Relaxed structures: ZnAlSbTe

In ZnAlSbTe, every Zn atom was replaced by Cd or Hg. Each began in the structure of ZnAlSbTe, and the atoms and the lattice relaxed within its symmetry.

ZnAlSbTe (R3m), relaxed in LDA (SIESTA):
{"group": "R3m", "cell": {"a": 4.315, "c": 21.097}, "sites": [["Al", "3a", 0, 0, 0.5034], ["Sb", "3a", 0, 0, 0.877], ["Te", "3a", 0, 0, 0.3774], ["Zn", "3a", 0, 0, 0.9999]]}

HgAlSbTe (R3m), relaxed in PBEsol (Quantum ESPRESSO):
{"group": "R3m", "cell": {"a": 4.455, "c": 22.038}, "sites": [["Al", "3a", 0, 0, 0.5039], ["Hg", "3a", 0, 0, 0.9967], ["Sb", "3a", 0, 0, 0.8729], ["Te", "3a", 0, 0, 0.3842]]}

HgAlSbTe (R3m), relaxed in LDA (SIESTA):
{"group": "R3m", "cell": {"a": 4.436, "c": 21.794}, "sites": [["Al", "3a", 0, 0, 0.4958], ["Hg", "3a", 0, 0, 0.0024], ["Sb", "3a", 0, 0, 0.1273], ["Te", "3a", 0, 0, 0.6167]]}

CdAlSbTe (R3m), held on the lattice of ZnAlSbTe, relaxed in r2SCAN (VASP):
{"group": "R3m", "cell": {"a": 4.35, "c": 21.291}, "sites": [["Al", "3a", 0, 0, 0.5042], ["Cd", "3a", 0, 0, 0.9983], ["Sb", "3a", 0, 0, 0.872], ["Te", "3a", 0, 0, 0.3832]]}

CdAlSbTe (R3m), held on the lattice of ZnAlSbTe, relaxed in PBEsol (Quantum ESPRESSO):
{"group": "R3m", "cell": {"a": 4.322, "c": 21.139}, "sites": [["Al", "3a", 0, 0, 0.5045], ["Cd", "3a", 0, 0, 0.9984], ["Sb", "3a", 0, 0, 0.872], ["Te", "3a", 0, 0, 0.3828]]}

CdAlSbTe (R3m), held on the lattice of ZnAlSbTe, relaxed in LDA (SIESTA):
{"group": "R3m", "cell": {"a": 4.315, "c": 21.096}, "sites": [["Al", "3a", 0, 0, 0.5046], ["Cd", "3a", 0, 0, 0.9983], ["Sb", "3a", 0, 0, 0.8721], ["Te", "3a", 0, 0, 0.3826]]}
